Computed properties of Rh8In (I4/mmm)

The starting structure is a calculated one from the Open Quantum Materials Database.

We optimised the atoms and lattice with plane-wave r2SCAN in VASP, keeping the symmetry. We then ran the hybrid HSE06 (VASP) on the result. For comparison we relaxed it with PBEsol (VASP) and the machine-learned potential PET-OMat-S.

Computing times, on virtual CPUs of a shared Intel Xeon server
Method | k-points | One run
r2SCAN (VASP) | 8×8×8 | not given
r2SCAN (GPAW) | 8×8×8 | 5.8 min on 8 CPUs
PBEsol (VASP) | 8×8×8 | not given
r2SCAN+rVV10 (VASP) | 8×8×8 | not given
MVS (VASP) | 8×8×8 | not given
HSE06 (VASP) | 8×8×8 | not given
PET-OMat-S | n/a | under 1 s on 1 CPU
One run is the wall time to compute the 9-atom cell from scratch, at fixed geometry with those k-points, plus any analysis of its bands, orbitals and charges, which differs between methods. HSE06 (VASP) takes its exact exchange from every second k-point along each axis.

HSE06 tends to make a metal's bands too wide and its moments too large, so a GGA is often nearer to measurement. The density of states is a broadened average over interpolated bands, and can be 20% or more from the value at the Fermi level itself.

{"space_group": "I4/mmm (No. 139)", "abc_angstrom": [8.199, 8.199, 3.864], "angles": [90, 90, 90], "sites": [["Rh", "8h", 0.3264, 0.3264, 0], ["Rh", "8i", 0, 0.337, 0], ["In", "2a", 0, 0, 0]]}

Formation energy (eV/atom): r2SCAN gives −0.041, PBEsol gives −0.021, PET-OMat-S gives −0.027
Volume per atom (Å³): r2SCAN gives 14.43, PBEsol gives 14.14, PET-OMat-S gives 14.73
Bulk modulus (GPa): PBEsol gives 256, PET-OMat-S gives 213
Density of states at E_F (states/eV per atom): r2SCAN gives 1.56, HSE06 gives 0.85, PBEsol gives 1.59
Shear modulus (GPa): PBEsol gives 122, PET-OMat-S gives 99
Debye temperature from elasticity (K): PBEsol gives 433, PET-OMat-S gives 394
Highest phonon at Γ (cm⁻¹): PBEsol gives 226, PET-OMat-S gives 204

It has no band gap in r2SCAN, and the states at the Fermi level are mainly Rh d. It has none in HSE06 either.

At 0 K, PBEsol finds no imaginary vibration at the zone centre.